Co3PtAl2 (Cm)

Co3PtAl2 was derived from Co3NiAl2 (Cm; itself made from Al by substitution) by replacing Ni by Pt.

How was it computed?
PBEsol: plane-wave DFT (our DFT code), gave the structure
HSE06: hybrid DFT (our DFT code), relaxed for itself
PET-OMat-S: machine-learned potential, relaxed for itself
r2SCAN: meta-GGA DFT (our DFT code), relaxed for itself

Computing times, on virtual CPUs of a shared AMD EPYC server
Method | k-points | One run
PBEsol (our DFT code) | 15×8×15 | 2.6 min on 2 CPUs
r2SCAN (our DFT code) | 15×8×15 | 3.1 min on 2 CPUs
TM (VASP) | 15×8×15 | not given
HISS (our DFT code) | 12×7×12 | 2.4 min on 16 CPUs
HSE06 (our DFT code) | 12×7×12 | 2.5 min on 16 CPUs
PET-OMat-S | n/a | under 1 s on 1 CPU
PBEsol+DMFT (w2dynamics) | 14×8×14 | not given
One run is the wall time to compute the 6-atom cell from scratch, at fixed geometry with those k-points, plus any analysis of its bands, orbitals and charges, which differs between methods. DMFT's k-points and times are for primitive cells, which can have fewer atoms, and one run covers its bands and all the iterations of its loop.

HSE06 tends to make a metal's bands too wide and its moments too large, so a GGA is often nearer to measurement. The density of states is a broadened average over interpolated bands, and can be 20% or more from the value at the Fermi level itself. Bulk Co3PtAl2 was computed with parallel spins. At its relaxed geometry under PBEsol, one antiparallel start ends within 15 meV per magnetic atom, so the true order is left open.

Where are the atoms?
The crystal is monoclinic (Cm). Its primitive cell in extended XYZ format, in Å:
6
Lattice="-2.6977 0 0 0 -5.1722 -0.0008 1.3488 1.0762 5.195" pbc="T T T"
Al -1.349 -4.005 1.9
Al -1.349 -1.403 5.055
Co 0 -2.695 3.412
Co -1.349 -1.486 1.817
Co 0 -0.193 3.369
Pt 0 -5.09 0.029

What does the calculation predict?
Property | Method and value
Formation energy (eV/atom) | PBEsol gives −0.341, PET-OMat-S gives −0.344
Spin moment per atom (μB) | PBEsol gives 0.38, HSE06 gives 0.93, r2SCAN gives 0.78
Volume per atom (Å³) | PBEsol gives 12.08, PET-OMat-S gives 12.55
Bulk modulus (GPa) | PET-OMat-S gives 161
Density of states at E_F (states/eV per atom) | PBEsol gives 1.00, HSE06 gives 0.27, r2SCAN gives 0.59

It has no band gap in PBEsol, and the states at the Fermi level are mainly Co d. It has none in HISS or HSE06 either. Dynamical mean-field theory (PBEsol+DMFT in w2dynamics; U = 7.3 eV and J = 0.88 eV on Co d) describes the paramagnet at 600 K. Such results depend on U and J. The paramagnet is a Fermi liquid. It has a mass enhancement of 1.7 and no large unscreened d moment.

What is known of its stability?
At 0 K, PET-OMat-S finds no imaginary vibration in a supercell of 48 atoms.